Relaxed structures: Zn2GaNO2

In Zn2GaNO2, one Ga atom in 6 was replaced by Ge, Cd or Pb. All runs used one cell of 36 atoms, in which the atoms and the lattice relaxed.

Zn2GaNO2 (Cmc21), relaxed in r2SCAN+rVV10:
{"group": "Cmc2_1", "cell": {"a": 9.576, "b": 5.574, "c": 5.216}, "sites": [["Ga", "4a", 0, 0.3441, 0.5062], ["N", "4a", 0, 0.3431, 0.8674], ["O", "8b", 0.1604, 0.1727, 0.3884], ["Zn", "8b", 0.1615, 0.1705, 0.0009]]}

Ge substituting for Ga in Zn2GaNO2 (Cmc21), 1 in 6, relaxed in r2SCAN:
36
Lattice="-4.8108 2.8037 -5.2466 4.8108 2.8037 -5.2466 0 -5.6052 -5.2455" pbc="T T T"
Zn -1.532 -0.947 -13.125
Zn 1.532 -0.947 -13.125
Ga 0 1.932 -13.145
Ga 0 -1.908 -10.518
Zn -3.256 -1.849 -10.468
Zn 3.256 -1.849 -10.468
Zn -1.55 0.961 -10.5
Zn 1.55 0.961 -10.5
Ga 0 3.676 -10.532
O -1.542 -0.97 -9.904
O 1.542 -0.97 -9.904
N 0 1.929 -9.798
Ge 0 -3.667 -7.908
Zn -1.57 -0.947 -7.876
Zn 1.57 -0.947 -7.876
Zn -3.254 1.822 -7.89
Zn 3.254 1.822 -7.89
Ga 0 1.928 -7.913
O -3.268 -1.837 -7.285
O 3.268 -1.837 -7.285
O -1.533 0.967 -7.27
O 1.533 0.967 -7.27
N 0 -1.977 -7.196
N 0 3.668 -7.158
Ga 0 -1.942 -5.27
Zn -1.564 0.953 -5.248
Zn 1.564 0.953 -5.248
O -1.531 -0.968 -4.676
O 1.531 -0.968 -4.676
O -3.268 1.836 -4.66
O 3.268 1.836 -4.66
N 0 -3.684 -4.547
N 0 1.936 -4.493
O -1.471 1.011 -2.071
O 1.471 1.011 -2.071
N 0 -1.921 -1.929

Ge substituting for Ga in Zn2GaNO2 (Cmc21), 1 in 6, relaxed in PBEsol:
36
Lattice="-4.8073 2.7991 -5.2463 4.8073 2.7991 -5.2463 0 -5.597 -5.2457" pbc="T T T"
Zn -1.529 -0.947 -13.126
Zn 1.529 -0.947 -13.126
Ga 0 1.927 -13.146
Ga 0 -1.904 -10.52
Zn -3.255 -1.845 -10.47
Zn 3.255 -1.845 -10.47
Zn -1.547 0.961 -10.501
Zn 1.547 0.961 -10.501
Ga 0 3.671 -10.532
O -1.547 -0.965 -9.901
O 1.547 -0.965 -9.901
N 0 1.921 -9.801
Ge 0 -3.665 -7.907
Zn -1.567 -0.948 -7.877
Zn 1.567 -0.948 -7.877
Zn -3.253 1.816 -7.891
Zn 3.253 1.816 -7.891
Ga 0 1.924 -7.913
O -3.26 -1.837 -7.282
O 3.26 -1.837 -7.282
O -1.537 0.962 -7.266
O 1.537 0.962 -7.266
N 0 -1.965 -7.198
N 0 3.667 -7.161
Ga 0 -1.937 -5.271
Zn -1.561 0.953 -5.248
Zn 1.561 0.953 -5.248
O -1.536 -0.964 -4.672
O 1.536 -0.964 -4.672
O -3.26 1.836 -4.657
O 3.26 1.836 -4.657
N 0 -3.683 -4.551
N 0 1.927 -4.499
O -1.481 1.003 -2.065
O 1.481 1.003 -2.065
N 0 -1.913 -1.932

Ge substituting for Ga in Zn2GaNO2 (Cmc21), 1 in 6, relaxed in r2SCAN+rVV10:
36
Lattice="-4.7955 2.7955 -5.233 4.7955 2.7955 -5.233 0 -5.5889 -5.2318" pbc="T T T"
Zn -1.529 -0.944 -13.092
Zn 1.529 -0.944 -13.092
Ga 0 1.926 -13.111
Ga 0 -1.902 -10.49
Zn -1.547 0.957 -10.474
Zn 1.547 0.957 -10.474
Ga 0 3.666 -10.504
Zn -3.244 -1.845 -10.444
Zn 3.244 -1.845 -10.444
O -1.539 -0.966 -9.876
O 1.539 -0.966 -9.876
N 0 1.922 -9.773
Ge 0 -3.657 -7.887
Zn -1.566 -0.943 -7.856
Zn 1.566 -0.943 -7.856
Zn -3.241 1.819 -7.87
Zn 3.241 1.819 -7.87
Ga 0 1.922 -7.892
O -3.256 -1.833 -7.265
O 3.256 -1.833 -7.265
N 0 -1.969 -7.177
O -1.529 0.963 -7.249
O 1.529 0.963 -7.249
N 0 3.658 -7.139
Ga 0 -1.935 -5.256
Zn -1.56 0.95 -5.236
Zn 1.56 0.95 -5.236
O -1.527 -0.964 -4.663
O 1.527 -0.964 -4.663
O -3.256 1.831 -4.647
O 3.256 1.831 -4.647
N 0 -3.675 -4.536
N 0 1.929 -4.481
O -1.469 1.006 -2.064
O 1.469 1.006 -2.064
N 0 -1.913 -1.925

Cd substituting for Ga in Zn2GaNO2 (Cmc21), 1 in 6, spin-polarized, relaxed in r2SCAN:
36
Lattice="-4.8628 2.8423 -5.2597 4.8628 2.8423 -5.2597 0 -5.5904 -5.2098" pbc="T T T"
Ga 0 2.008 -13.167
Zn -1.556 -0.887 -13.105
Zn 1.556 -0.887 -13.105
Ga 0 -1.8 -10.553
Zn -3.269 -1.802 -10.45
Zn 3.269 -1.802 -10.45
Zn -1.571 1.041 -10.498
Zn 1.571 1.041 -10.498
Ga 0 3.745 -10.538
O -1.546 -0.884 -9.891
O 1.546 -0.884 -9.891
N 0 1.991 -9.809
Zn -1.594 -0.893 -7.877
Zn 1.594 -0.893 -7.877
Zn -3.276 1.86 -7.855
Zn 3.276 1.86 -7.855
Ga 0 1.99 -7.907
Cd 0 -3.734 -7.828
O -3.309 -1.782 -7.287
O 3.309 -1.782 -7.287
O -1.541 1.013 -7.298
O 1.541 1.013 -7.298
O -3.078 3.687 -7.199
O 3.078 3.687 -7.199
N 0 3.756 -7.223
N 0 -1.679 -7.122
Zn -1.599 0.993 -5.274
Zn 1.599 0.993 -5.274
Ga 0 -1.886 -5.233
N 0 1.997 -4.77
O -3.309 1.848 -4.662
O 3.309 1.848 -4.662
N 0 -3.664 -4.554
O -1.558 -0.934 -4.644
O 1.558 -0.934 -4.644
N 0 -1.926 -1.919

Cd substituting for Ga in Zn2GaNO2 (Cmc21), 1 in 6, spin-polarized, relaxed in PBEsol:
36
Lattice="-4.8542 2.8328 -5.2645 4.8542 2.8328 -5.2645 0 -5.577 -5.2172" pbc="T T T"
Ga 0 1.999 -13.177
Zn -1.556 -0.887 -13.122
Zn 1.556 -0.887 -13.122
Ga 0 -1.809 -10.568
Zn -3.268 -1.796 -10.462
Zn 3.268 -1.796 -10.462
Zn -1.568 1.034 -10.509
Zn 1.568 1.034 -10.509
Ga 0 3.734 -10.548
O -1.549 -0.887 -9.898
O 1.549 -0.887 -9.898
N 0 1.976 -9.822
Cd 0 -3.722 -7.86
Zn -1.583 -0.9 -7.885
Zn 1.583 -0.9 -7.885
Zn -3.276 1.857 -7.867
Zn 3.276 1.857 -7.867
Ga 0 1.981 -7.917
O -3.296 -1.783 -7.289
O 3.296 -1.783 -7.289
O -1.548 1.005 -7.306
O 1.548 1.005 -7.306
O -3.079 3.682 -7.202
O 3.079 3.682 -7.202
N 0 3.751 -7.237
N 0 -1.688 -7.13
Zn -1.591 0.99 -5.282
Zn 1.591 0.99 -5.282
Ga 0 -1.883 -5.244
N 0 1.978 -4.775
O -3.297 1.845 -4.662
O 3.297 1.845 -4.662
N 0 -3.661 -4.554
O -1.563 -0.931 -4.643
O 1.563 -0.931 -4.643
N 0 -1.913 -1.922

Cd substituting for Ga in Zn2GaNO2 (Cmc21), 1 in 6, spin-polarized, relaxed in r2SCAN+rVV10:
36
Lattice="-4.8484 2.8347 -5.2448 4.8484 2.8347 -5.2448 0 -5.5727 -5.1934" pbc="T T T"
Zn -1.553 -0.879 -13.068
Zn 1.553 -0.879 -13.068
Ga 0 2.003 -13.128
Ga 0 -1.789 -10.52
Zn -1.569 1.041 -10.469
Zn 1.569 1.041 -10.469
Ga 0 3.737 -10.507
Zn -3.258 -1.796 -10.419
Zn 3.258 -1.796 -10.419
O -1.545 -0.877 -9.861
O 1.545 -0.877 -9.861
N 0 1.985 -9.782
Zn -1.591 -0.889 -7.855
Zn 1.591 -0.889 -7.855
Ga 0 1.985 -7.883
Cd 0 -3.727 -7.8
Zn -3.265 1.854 -7.836
Zn 3.265 1.854 -7.836
O -3.298 -1.776 -7.265
O 3.298 -1.776 -7.265
O -1.537 1.01 -7.274
O 1.537 1.01 -7.274
O -3.066 3.674 -7.178
N 0 3.749 -7.203
O 3.066 3.674 -7.178
N 0 -1.676 -7.105
Zn -1.595 0.991 -5.258
Zn 1.595 0.991 -5.258
Ga 0 -1.88 -5.22
N 0 1.993 -4.753
O -1.554 -0.929 -4.63
O 1.554 -0.929 -4.63
O -3.298 1.845 -4.647
O 3.298 1.845 -4.647
N 0 -3.655 -4.541
N 0 -1.918 -1.914

Pb substituting for Ga in Zn2GaNO2 (Cmc21), 1 in 6, spin-polarized, relaxed in r2SCAN:
36
Lattice="-4.8786 2.8277 -5.2939 4.8786 2.8277 -5.2939 0 -5.6057 -5.2673" pbc="T T T"
Zn -1.523 -0.898 -13.235
Zn 1.523 -0.898 -13.235
Ga 0 1.987 -13.249
Ga 0 -1.846 -10.669
Zn -1.571 1.008 -10.57
Zn 1.571 1.008 -10.57
Ga 0 3.724 -10.618
Zn -3.273 -1.816 -10.5
Zn 3.273 -1.816 -10.5
O -1.534 -0.927 -9.96
O 1.534 -0.927 -9.96
N 0 1.969 -9.887
Ga 0 1.973 -7.979
Pb 0 -3.777 -7.927
Zn -1.585 -0.915 -7.936
Zn 1.585 -0.915 -7.936
Zn -3.274 1.832 -7.92
Zn 3.274 1.832 -7.92
O -1.547 0.99 -7.389
O 1.547 0.99 -7.389
O -3.318 -1.793 -7.34
O 3.318 -1.793 -7.34
N 0 3.737 -7.281
O -3.015 3.664 -7.205
O 3.015 3.664 -7.205
N 0 -1.732 -7.14
Zn -1.614 0.961 -5.37
Zn 1.614 0.961 -5.37
Ga 0 -1.878 -5.251
N 0 1.945 -4.854
O -1.575 -0.946 -4.67
O 1.575 -0.946 -4.67
O -3.315 1.837 -4.7
O 3.315 1.837 -4.7
N 0 -3.669 -4.572
N 0 -1.911 -1.935

Pb substituting for Ga in Zn2GaNO2 (Cmc21), 1 in 6, spin-polarized, relaxed in PBEsol:
36
Lattice="-4.8681 2.8215 -5.2903 4.8681 2.8215 -5.2903 0 -5.6082 -5.2717" pbc="T T T"
Zn -1.519 -0.912 -13.236
Zn 1.519 -0.912 -13.236
Ga 0 1.97 -13.246
Ga 0 -1.86 -10.664
Zn -1.565 0.997 -10.571
Zn 1.565 0.997 -10.571
Ga 0 3.712 -10.615
Zn -3.27 -1.825 -10.502
Zn 3.27 -1.825 -10.502
O -1.538 -0.936 -9.958
O 1.538 -0.936 -9.958
N 0 1.953 -9.886
Ga 0 1.961 -7.977
Pb 0 -3.76 -7.926
Zn -1.586 -0.919 -7.936
Zn 1.586 -0.919 -7.936
Zn -3.273 1.82 -7.922
Zn 3.273 1.82 -7.922
O -1.551 0.982 -7.378
O 1.551 0.982 -7.378
O -3.305 -1.807 -7.338
O 3.305 -1.807 -7.338
N 0 3.726 -7.274
O -3.036 3.663 -7.214
O 3.036 3.663 -7.214
N 0 -1.728 -7.144
Zn -1.61 0.955 -5.363
Zn 1.61 0.955 -5.363
Ga 0 -1.88 -5.251
N 0 1.929 -4.83
O -1.579 -0.949 -4.668
O 1.579 -0.949 -4.668
O -3.304 1.836 -4.696
O 3.304 1.836 -4.696
N 0 -3.675 -4.58
N 0 -1.912 -1.941

Pb substituting for Ga in Zn2GaNO2 (Cmc21), 1 in 6, spin-polarized, relaxed in r2SCAN+rVV10:
36
Lattice="-4.8642 2.8189 -5.2795 4.8642 2.8189 -5.2795 0 -5.5854 -5.2515" pbc="T T T"
Zn -1.52 -0.888 -13.2
Zn 1.52 -0.888 -13.2
Ga 0 1.983 -13.21
Ga 0 -1.835 -10.638
Ga 0 3.715 -10.588
Zn -3.262 -1.807 -10.47
Zn 3.262 -1.807 -10.47
Zn -1.568 1.006 -10.542
Zn 1.568 1.006 -10.542
O -1.531 -0.92 -9.93
O 1.531 -0.92 -9.93
N 0 1.964 -9.86
Ga 0 1.967 -7.956
Pb 0 -3.772 -7.904
Zn -1.581 -0.914 -7.914
Zn 1.581 -0.914 -7.914
Zn -3.263 1.827 -7.9
Zn 3.263 1.827 -7.9
O -1.543 0.985 -7.368
O 1.543 0.985 -7.368
O -3.307 -1.784 -7.317
O 3.307 -1.784 -7.317
N 0 3.729 -7.262
O -3.001 3.652 -7.183
O 3.001 3.652 -7.183
N 0 -1.731 -7.122
Zn -1.612 0.958 -5.357
Zn 1.612 0.958 -5.357
Ga 0 -1.871 -5.236
N 0 1.939 -4.841
O -1.572 -0.941 -4.657
O 1.572 -0.941 -4.657
O -3.303 1.833 -4.687
O 3.303 1.833 -4.687
N 0 -3.657 -4.557
N 0 -1.9 -1.929
